Relaxed structures: ErAu4

Films of ErAu4 with (101) faces were cut to different thicknesses. Each has the bulk's composition, and bare surfaces. The in-plane lattice was held at the bulk's, and all atoms relaxed.

ErAu4 (I4/m), spin-polarized, relaxed in PBEsol (our DFT code):
{"group": "I4/m", "cell": {"a": 6.644, "c": 4.188}, "sites": [["Au", "8h", 0.0963, 0.6974, 0.5], ["Er", "2a", 0, 0, 0]]}

ErAu4 (I4/m), spin-polarized, relaxed in r2SCAN (VASP):
{"group": "I4/m", "cell": {"a": 6.727, "c": 4.192}, "sites": [["Au", "8h", 0.0981, 0.6987, 0.5], ["Er", "2a", 0, 0, 0]]}

The (101) surface of ErAu4 (I4/m), 3.5 Å film, spin-polarized, relaxed in PBEsol (our DFT code):
5
Lattice="5.1433 -0.0002 0 -0.8521 5.0722 0 0 0 15.8596" pbc="T T F"
Au 1.668 1.008 6.494
Au 3.43 4.952 7.548
Er 0.852 3.631 7.93
Au 3.417 2.309 8.311
Au 0.887 1.181 9.365
